Relaxed structures: Rh2CdHg3

A uniaxial stress strained Rh2CdHg3 along [010]. Positive strain is tensile. Indices refer to the conventional cell of the ordered crystal (Cmmm). On the tetragonal axes of the simpler crystal in which Rh and Cd aren't told apart, [010] is of the type <110>. The atoms and the rest of the lattice relaxed, so that the only stress is the imposed one.

Rh2CdHg3 (Cmmm), relaxed in SOGGA11 (VASP):
{"group": "Cmmm", "cell": {"a": 4.289, "b": 12.996, "c": 3.995}, "sites": [["Cd", "2a", 0, 0, 0], ["Hg", "2c", 0, 0.5, 0.5], ["Hg", "4j", 0, 0.177, 0.5], ["Rh", "4i", 0, 0.3436, 0]]}

Rh2CdHg3 (Cmmm), relaxed in HISS+SOC (our DFT code):
{"group": "Cmmm", "cell": {"a": 4.209, "b": 12.804, "c": 3.927}, "sites": [["Cd", "2a", 0, 0, 0], ["Hg", "2c", 0, 0.5, 0.5], ["Hg", "4j", 0, 0.1764, 0.5], ["Rh", "4i", 0, 0.3447, 0]]}

Rh2CdHg3 (Cmmm), -3% uniaxial strain along [010], relaxed in r2SCAN (our DFT code):
{"group": "Cmmm", "cell": {"a": 4.268, "b": 12.493, "c": 4.018}, "sites": [["Cd", "2a", 0, 0, 0], ["Hg", "2c", 0, 0.5, 0.5], ["Hg", "4j", 0, 0.1756, 0.5], ["Rh", "4i", 0, 0.3429, 0]]}

Rh2CdHg3 (Cmmm), -3% uniaxial strain along [010], relaxed in PBEsol (our DFT code):
{"group": "Cmmm", "cell": {"a": 4.228, "b": 12.332, "c": 3.991}, "sites": [["Cd", "2a", 0, 0, 0], ["Hg", "2c", 0, 0.5, 0.5], ["Hg", "4j", 0, 0.1746, 0.5], ["Rh", "4i", 0, 0.3408, 0]]}

Rh2CdHg3 (Cmmm), -3% uniaxial strain along [010], relaxed in SOGGA11 (VASP):
{"group": "Cmmm", "cell": {"a": 4.33, "b": 12.606, "c": 4.053}, "sites": [["Cd", "2a", 0, 0, 0], ["Hg", "2c", 0, 0.5, 0.5], ["Hg", "4j", 0, 0.1765, 0.5], ["Rh", "4i", 0, 0.3422, 0]]}

Rh2CdHg3 (Cmmm), -3% uniaxial strain along [010], relaxed in HSE06 (our DFT code):
{"group": "Cmmm", "cell": {"a": 4.266, "b": 12.488, "c": 4.006}, "sites": [["Cd", "2a", 0, 0, 0], ["Hg", "2c", 0, 0.5, 0.5], ["Hg", "4j", 0, 0.1761, 0.5], ["Rh", "4i", 0, 0.3435, 0]]}

Rh2CdHg3 (Cmmm), -3% uniaxial strain along [010], relaxed in HISS+SOC (our DFT code):
{"group": "Cmmm", "cell": {"a": 4.247, "b": 12.422, "c": 3.98}, "sites": [["Cd", "2a", 0, 0, 0], ["Hg", "2c", 0, 0.5, 0.5], ["Hg", "4j", 0, 0.176, 0.5], ["Rh", "4i", 0, 0.3434, 0]]}

Rh2CdHg3 (Cmmm), -1.5% uniaxial strain along [010], relaxed in r2SCAN (our DFT code):
{"group": "Cmmm", "cell": {"a": 4.243, "b": 12.686, "c": 3.992}, "sites": [["Cd", "2a", 0, 0, 0], ["Hg", "2c", 0, 0.5, 0.5], ["Hg", "4j", 0, 0.1758, 0.5], ["Rh", "4i", 0, 0.3435, 0]]}

Rh2CdHg3 (Cmmm), -1.5% uniaxial strain along [010], relaxed in PBEsol (our DFT code):
{"group": "Cmmm", "cell": {"a": 4.204, "b": 12.523, "c": 3.964}, "sites": [["Cd", "2a", 0, 0, 0], ["Hg", "2c", 0, 0.5, 0.5], ["Hg", "4j", 0, 0.1748, 0.5], ["Rh", "4i", 0, 0.3413, 0]]}

Rh2CdHg3 (Cmmm), -1.5% uniaxial strain along [010], relaxed in SOGGA11 (VASP):
{"group": "Cmmm", "cell": {"a": 4.307, "b": 12.801, "c": 4.024}, "sites": [["Cd", "2a", 0, 0, 0], ["Hg", "2c", 0, 0.5, 0.5], ["Hg", "4j", 0, 0.1767, 0.5], ["Rh", "4i", 0, 0.3428, 0]]}

Rh2CdHg3 (Cmmm), -1.5% uniaxial strain along [010], relaxed in HSE06 (our DFT code):
{"group": "Cmmm", "cell": {"a": 4.24, "b": 12.681, "c": 3.981}, "sites": [["Cd", "2a", 0, 0, 0], ["Hg", "2c", 0, 0.5, 0.5], ["Hg", "4j", 0, 0.1761, 0.5], ["Rh", "4i", 0, 0.344, 0]]}

Rh2CdHg3 (Cmmm), -1.5% uniaxial strain along [010], relaxed in HISS+SOC (our DFT code):
{"group": "Cmmm", "cell": {"a": 4.225, "b": 12.614, "c": 3.954}, "sites": [["Cd", "2a", 0, 0, 0], ["Hg", "2c", 0, 0.5, 0.5], ["Hg", "4j", 0, 0.1762, 0.5], ["Rh", "4i", 0, 0.3439, 0]]}

Rh2CdHg3 (Cmmm), +1.5% uniaxial strain along [010], relaxed in r2SCAN (our DFT code):
{"group": "Cmmm", "cell": {"a": 4.208, "b": 13.072, "c": 3.938}, "sites": [["Cd", "2a", 0, 0, 0], ["Hg", "2c", 0, 0.5, 0.5], ["Hg", "4j", 0, 0.1764, 0.5], ["Rh", "4i", 0, 0.3453, 0]]}

Rh2CdHg3 (Cmmm), +1.5% uniaxial strain along [010], relaxed in PBEsol (our DFT code):
{"group": "Cmmm", "cell": {"a": 4.17, "b": 12.904, "c": 3.908}, "sites": [["Cd", "2a", 0, 0, 0], ["Hg", "2c", 0, 0.5, 0.5], ["Hg", "4j", 0, 0.1755, 0.5], ["Rh", "4i", 0, 0.3428, 0]]}

Rh2CdHg3 (Cmmm), +1.5% uniaxial strain along [010], relaxed in SOGGA11 (VASP):
{"group": "Cmmm", "cell": {"a": 4.278, "b": 13.191, "c": 3.966}, "sites": [["Cd", "2a", 0, 0, 0], ["Hg", "2c", 0, 0.5, 0.5], ["Hg", "4j", 0, 0.1774, 0.5], ["Rh", "4i", 0, 0.3447, 0]]}

Rh2CdHg3 (Cmmm), +1.5% uniaxial strain along [010], relaxed in HSE06 (our DFT code):
{"group": "Cmmm", "cell": {"a": 4.209, "b": 13.067, "c": 3.929}, "sites": [["Cd", "2a", 0, 0, 0], ["Hg", "2c", 0, 0.5, 0.5], ["Hg", "4j", 0, 0.1767, 0.5], ["Rh", "4i", 0, 0.3457, 0]]}

Rh2CdHg3 (Cmmm), +1.5% uniaxial strain along [010], relaxed in HISS+SOC (our DFT code):
{"group": "Cmmm", "cell": {"a": 4.196, "b": 12.998, "c": 3.9}, "sites": [["Cd", "2a", 0, 0, 0], ["Hg", "2c", 0, 0.5, 0.5], ["Hg", "4j", 0, 0.1768, 0.5], ["Rh", "4i", 0, 0.3455, 0]]}

Rh2CdHg3 (Cmmm), +3% uniaxial strain along [010], relaxed in r2SCAN (our DFT code):
{"group": "Cmmm", "cell": {"a": 4.197, "b": 13.265, "c": 3.912}, "sites": [["Cd", "2a", 0, 0, 0], ["Hg", "2c", 0, 0.5, 0.5], ["Hg", "4j", 0, 0.1768, 0.5], ["Rh", "4i", 0, 0.3466, 0]]}

Rh2CdHg3 (Cmmm), +3% uniaxial strain along [010], relaxed in PBEsol (our DFT code):
{"group": "Cmmm", "cell": {"a": 4.16, "b": 13.095, "c": 3.88}, "sites": [["Cd", "2a", 0, 0, 0], ["Hg", "2c", 0, 0.5, 0.5], ["Hg", "4j", 0, 0.1759, 0.5], ["Rh", "4i", 0, 0.3438, 0]]}

Rh2CdHg3 (Cmmm), +3% uniaxial strain along [010], relaxed in SOGGA11 (VASP):
{"group": "Cmmm", "cell": {"a": 4.272, "b": 13.385, "c": 3.935}, "sites": [["Cd", "2a", 0, 0, 0], ["Hg", "2c", 0, 0.5, 0.5], ["Hg", "4j", 0, 0.1779, 0.5], ["Rh", "4i", 0, 0.3459, 0]]}

Rh2CdHg3 (Cmmm), +3% uniaxial strain along [010], relaxed in HSE06 (our DFT code):
{"group": "Cmmm", "cell": {"a": 4.198, "b": 13.261, "c": 3.903}, "sites": [["Cd", "2a", 0, 0, 0], ["Hg", "2c", 0, 0.5, 0.5], ["Hg", "4j", 0, 0.1771, 0.5], ["Rh", "4i", 0, 0.3468, 0]]}

Rh2CdHg3 (Cmmm), +3% uniaxial strain along [010], relaxed in HISS+SOC (our DFT code):
{"group": "Cmmm", "cell": {"a": 4.188, "b": 13.19, "c": 3.872}, "sites": [["Cd", "2a", 0, 0, 0], ["Hg", "2c", 0, 0.5, 0.5], ["Hg", "4j", 0, 0.1772, 0.5], ["Rh", "4i", 0, 0.3466, 0]]}

Rh2CdHg3 (Cmmm), +3% uniaxial strain along [010], other dimensions held, relaxed in r2SCAN (our DFT code):
{"group": "Cmmm", "cell": {"a": 4.223, "b": 13.265, "c": 3.965}, "sites": [["Cd", "2a", 0, 0, 0], ["Hg", "2c", 0, 0.5, 0.5], ["Hg", "4j", 0, 0.1771, 0.5], ["Rh", "4i", 0, 0.3474, 0]]}

Rh2CdHg3 (Cmmm), +3% uniaxial strain along [010], other dimensions held, relaxed in PBEsol (our DFT code):
{"group": "Cmmm", "cell": {"a": 4.185, "b": 13.095, "c": 3.936}, "sites": [["Cd", "2a", 0, 0, 0], ["Hg", "2c", 0, 0.5, 0.5], ["Hg", "4j", 0, 0.1762, 0.5], ["Rh", "4i", 0, 0.3444, 0]]}

Rh2CdHg3 (Cmmm), +3% uniaxial strain along [010], other dimensions held, relaxed in SOGGA11 (VASP):
{"group": "Cmmm", "cell": {"a": 4.29, "b": 13.385, "c": 3.995}, "sites": [["Cd", "2a", 0, 0, 0], ["Hg", "2c", 0, 0.5, 0.5], ["Hg", "4j", 0, 0.1782, 0.5], ["Rh", "4i", 0, 0.3466, 0]]}

Rh2CdHg3 (Cmmm), +3% uniaxial strain along [010], other dimensions held, relaxed in HSE06 (our DFT code):
{"group": "Cmmm", "cell": {"a": 4.223, "b": 13.261, "c": 3.955}, "sites": [["Cd", "2a", 0, 0, 0], ["Hg", "2c", 0, 0.5, 0.5], ["Hg", "4j", 0, 0.1773, 0.5], ["Rh", "4i", 0, 0.3476, 0]]}

Rh2CdHg3 (Cmmm), +3% uniaxial strain along [010], other dimensions held, relaxed in HISS+SOC (our DFT code):
{"group": "Cmmm", "cell": {"a": 4.208, "b": 13.19, "c": 3.927}, "sites": [["Cd", "2a", 0, 0, 0], ["Hg", "2c", 0, 0.5, 0.5], ["Hg", "4j", 0, 0.1774, 0.5], ["Rh", "4i", 0, 0.3472, 0]]}
